Triclinic Mg2Cd4Te3Se3 from first principles

This crystal was modelled from MgCd2Te3 (Cc) by replacing 50% of the Te by Se in an ordered pattern.

The geometry is from HSE06 (VASP, 450 eV cutoff). Values from r2SCAN (VASP) and the machine-learned potential PET-OMat-S follow a separate relaxation.

Computing times, on virtual CPUs of a shared AMD EPYC server
Method | k-points | One run
HSE06 (VASP) | 2×2×2 | 5.8 min on 6 CPUs
r2SCAN (VASP) | 4×4×4 | 4.4 min on 4 CPUs
TASK (VASP) | 4×4×4 | 4.5 min on 4 CPUs
r2SCAN+rVV10 (VASP) | 4×4×4 | 11 min on 4 CPUs
r2SCAN0 (VASP) | 2×2×2 | 2.8 min on 12 CPUs
PET-OMat-S | n/a | under 1 s on 1 CPU
One run is the wall time to compute the 12-atom cell from scratch, at fixed geometry with those k-points, plus any analysis of its bands, orbitals and charges, which differs between methods. Semilocal runs correct the energies, forces and stresses of HSE06 (VASP) for a coarse k-mesh, and a single run's time leaves them out.

Spin-orbit coupling is left out of the properties listed below, though the crystal holds Te. The HSE06 k-mesh is coarse, which can put its gap about 0.05 eV off.

Method | Band gap (eV) | Formation energy (eV/atom) | Volume per atom (Å³) | Bulk modulus (GPa)
HSE06 | 1.91 | −0.844 | 31.24 | n/a
r2SCAN | 1.54 | −0.848 | 31.16 | n/a
PET-OMat-S | n/a | −0.708 | 32.10 | 39

In HSE06 the gap is direct; the valence edge is mainly Te p and Se p; the conduction edge is mainly Cd s, Te s and Se s. r2SCAN0 typically makes a semiconductor's gap 0.7 eV too wide. The hybrid r2SCAN0 in the program VASP disagrees on the band gap, giving 2.85 eV. TASK in the program VASP disagrees on the band gap, giving 2.53 eV.

At 0 K, PET-OMat-S finds no imaginary vibration at the zone centre. Its HSE06 energy of mixing from MgCd2Te3 and MgCd2Se3 in the Cc structure is +10 meV/atom.

The crystal is triclinic (P1). Its primitive cell in POSCAR format:
Mg2Cd4Te3Se3
1.0
-6.6897 -1.2901 3.6423
6.6793 -1.2805 3.6266
0.0056 7.7139 0.0047
Mg Cd Te Se
2 4 3 3
Direct
0.9224 0.108 0.016
0.0568 0.9132 0.4851
0.7635 0.2597 0.5064
0.2359 0.7378 0.9919
0.5989 0.4144 0.0089
0.4163 0.5641 0.4904
0.5527 0.7133 0.8779
0.3681 0.8744 0.3789
0.1967 0.0438 0.8684
0.7176 0.5425 0.3776
0.8754 0.3674 0.876
0.0374 0.2032 0.3708